Relaxed structures: Hf3Cr2C2N3

In Hf3Cr2C2N3, one N atom in 12 (site 1 of 3) was replaced by O, P or S. All runs used one cell of 40 atoms, in which the atoms and the lattice relaxed.

O substituting for N (site 1 of 3) in Hf3Cr2C2N3 (R3m), 1 in 12, spin-polarized, relaxed in PBEsol:
{"group": "R3m", "cell": {"a": 6.296, "c": 36.586}, "sites": [["C", "3a", 0, 0, 0.0992], ["C", "3a", 0, 0, 0.897], ["C", "9b", 0.0005, 0.5003, 0.0992], ["C", "9b", 0.0007, 0.5003, 0.8971], ["Cr", "3a", 0, 0, 0.4075], ["Cr", "3a", 0, 0, 0.7947], ["Cr", "9b", 0.1668, 0.3336, 0.1278], ["Cr", "9b", 0.1673, 0.3345, 0.7401], ["Hf", "3a", 0, 0, 0.0066], ["Hf", "3a", 0, 0, 0.1938], ["Hf", "3a", 0, 0, 0.6], ["Hf", "9b", 0.0003, 0.5001, 0.1938], ["Hf", "9b", 0.0047, 0.5024, 0.5991], ["Hf", "9b", 0.17, 0.34, 0.3412], ["N", "3a", 0, 0, 0.4925], ["N", "3a", 0, 0, 0.7057], ["N", "9b", 0.0001, 0.5, 0.4923], ["N", "9b", 0.1668, 0.3336, 0.6375], ["N", "9b", 0.1676, 0.3352, 0.0383], ["O", "3a", 0, 0, 0.3044]]}

P substituting for N (site 1 of 3) in Hf3Cr2C2N3 (R3m), 1 in 12, spin-polarized, relaxed in PBEsol:
{"group": "R3m", "cell": {"a": 6.348, "c": 36.913}, "sites": [["C", "3a", 0, 0, 0.1003], ["C", "3a", 0, 0, 0.8944], ["C", "9b", 0.0035, 0.5017, 0.0996], ["C", "9b", 0.1674, 0.3348, 0.2293], ["Cr", "3a", 0, 0, 0.4089], ["Cr", "3a", 0, 0, 0.7955], ["Cr", "9b", 0.1672, 0.3344, 0.127], ["Cr", "9b", 0.169, 0.338, 0.7405], ["Hf", "3a", 0, 0, 0.0055], ["Hf", "3a", 0, 0, 0.1928], ["Hf", "3a", 0, 0, 0.6], ["Hf", "9b", 0.0027, 0.5014, 0.1927], ["Hf", "9b", 0.0131, 0.5066, 0.597], ["Hf", "9b", 0.1724, 0.3449, 0.344], ["N", "3a", 0, 0, 0.4922], ["N", "3a", 0, 0, 0.7091], ["N", "9b", 0.0002, 0.5001, 0.492], ["N", "9b", 0.0021, 0.5011, 0.3044], ["N", "9b", 0.0056, 0.5028, 0.7061], ["P", "3a", 0, 0, 0.3034]]}

S substituting for N (site 1 of 3) in Hf3Cr2C2N3 (R3m), 1 in 12, spin-polarized, relaxed in PBEsol:
{"group": "R3m", "cell": {"a": 6.342, "c": 36.905}, "sites": [["C", "3a", 0, 0, 0.1055], ["C", "3a", 0, 0, 0.8999], ["C", "9b", 0.0008, 0.5004, 0.1038], ["C", "9b", 0.1682, 0.3364, 0.2337], ["Cr", "3a", 0, 0, 0.2048], ["Cr", "3a", 0, 0, 0.5916], ["Cr", "9b", 0.0009, 0.5005, 0.2062], ["Cr", "9b", 0.0034, 0.5017, 0.5929], ["Hf", "3a", 0, 0, 0.4], ["Hf", "3a", 0, 0, 0.8071], ["Hf", "3a", 0, 0, 0.9944], ["Hf", "9b", 0.0151, 0.5075, 0.9891], ["Hf", "9b", 0.1678, 0.3357, 0.1405], ["Hf", "9b", 0.1738, 0.3476, 0.7364], ["N", "3a", 0, 0, 0.2907], ["N", "3a", 0, 0, 0.5077], ["N", "9b", 0.1667, 0.3334, 0.8412], ["N", "9b", 0.1675, 0.3351, 0.029], ["N", "9b", 0.1683, 0.3365, 0.6278], ["S", "3a", 0, 0, 0.6964]]}
